Relaxed structures: EuOF

In EuOF, every F atom was replaced by H, Cl or Br. Each began in the structure of EuOF, and the atoms and the lattice relaxed within its symmetry.

EuOF (R-3m), spin-polarized, relaxed in PBEsol (VASP):
{"group": "R-3m", "cell": {"a": 3.872, "c": 19.182}, "sites": [["Eu", "6c", 0, 0, 0.242], ["F", "6c", 0, 0, 0.3708], ["O", "6c", 0, 0, 0.1228]]}

EuOH (R-3m), spin-polarized, relaxed in PBEsol (VASP):
{"group": "R-3m", "cell": {"a": 3.823, "c": 18.785}, "sites": [["Eu", "6c", 0, 0, 0.2434], ["H", "6c", 0, 0, 0.3689], ["O", "6c", 0, 0, 0.1186]]}
